Relaxed structures: PtNiSTe

In PtNiSTe, every Ni atom was replaced by Cr, Mn, Co or Pd. Each began in the structure of PtNiSTe, and the atoms and the lattice relaxed within its symmetry.

PtPdSTe (R3m), held on the lattice of PtNiSTe, relaxed in rev-vdW-DF2 (VASP):
{"group": "R3m", "cell": {"a": 3.806, "c": 18.787}, "sites": [["Pd", "3a", 0, 0, 0.8719], ["Pt", "3a", 0, 0, 0.1153], ["S", "3a", 0, 0, 0.7353], ["Te", "3a", 0, 0, 0.2775]]}
